Relaxed structures: RuPd4AlI2

One point defect at a time was put into RuPd4AlI2: Al vacancy; Ru vacancy; I vacancy. The perfect cell has 32 atoms. Its lattice was held, and the atoms relaxed.

A neutral Al vacancy in RuPd4AlI2 (I4/mmm), 32-atom cell, relaxed in PBE+D3(BJ) (VASP):
{"group": "C2/m", "cell": {"a": 11.043, "b": 11.043, "c": 10.669, "beta": 105.0}, "sites": [["Al", "2b", 0, 0.5, 0], ["Al", "4e", 0.25, 0.25, 0], ["I", "4i", 0.1545, 0, 0.6308], ["I", "4i", 0.1605, 0.5, 0.6296], ["I", "8j", 0.0925, 0.2469, 0.3699], ["Pd", "8j", 0.0806, 0.1221, 0.834], ["Pd", "8j", 0.0814, 0.3735, 0.8197], ["Pd", "8j", 0.1637, 0.1221, 0.1663], ["Pd", "8j", 0.1714, 0.3735, 0.18], ["Ru", "4g", 0, 0.2541, 0], ["Ru", "4i", 0.2459, 0.5, 0.9998]]}

A neutral Ru vacancy in RuPd4AlI2 (I4/mmm), 32-atom cell, relaxed in PBE+D3(BJ) (VASP):
{"group": "C2/m", "cell": {"a": 11.043, "b": 11.043, "c": 10.669, "beta": 105.0}, "sites": [["Al", "4g", 0, 0.2612, 0], ["Al", "4i", 0.2388, 0.5, 0.0001], ["I", "4i", 0.0889, 0, 0.3563], ["I", "4i", 0.0935, 0.5, 0.3732], ["I", "8j", 0.1572, 0.2493, 0.6288], ["Pd", "8j", 0.0814, 0.3732, 0.818], ["Pd", "8j", 0.0818, 0.1219, 0.8407], ["Pd", "8j", 0.1617, 0.1217, 0.1594], ["Pd", "8j", 0.1723, 0.3731, 0.1817], ["Ru", "2b", 0, 0.5, 0], ["Ru", "4e", 0.25, 0.25, 0]]}

A neutral I vacancy in RuPd4AlI2 (I4/mmm), 32-atom cell, relaxed in PBE+D3(BJ) (VASP):
31
Lattice="0 -7.8084 0 7.8084 0 0 -1.9521 -1.9521 10.3061" pbc="T T T"
Ru 0.003 -7.805 0.012
Ru 3.901 -7.804 0.012
Ru 0.005 -3.908 0.012
Ru 3.901 -3.908 0.002
Al 5.843 -1.965 0.002
Pd 1.958 -7.807 1.813
Pd 5.851 -7.807 1.81
Pd 0.001 -5.851 1.813
Pd 5.832 -3.905 1.847
Pd 0.002 -1.957 1.81
Pd 3.904 -1.976 1.847
Pd 3.904 -5.831 1.852
Pd 1.977 -3.905 1.852
I 0 -7.809 3.811
I 3.904 -7.808 3.815
I 0.001 -3.904 3.815
I 1.96 -5.849 6.511
I 5.842 -5.843 6.454
I 1.965 -1.966 6.454
I 5.846 -1.963 6.47
Pd 1.953 -7.822 8.47
Pd 5.855 -7.811 8.476
Pd -0.014 -5.856 8.47
Pd 3.917 -5.856 8.482
Pd 1.952 -3.891 8.482
Pd 5.857 -3.901 8.488
Pd -0.003 -1.953 8.476
Pd 3.907 -1.952 8.488
Al 0.013 -7.795 10.301
Al 3.891 -7.795 10.305
Al 0.014 -3.917 10.305
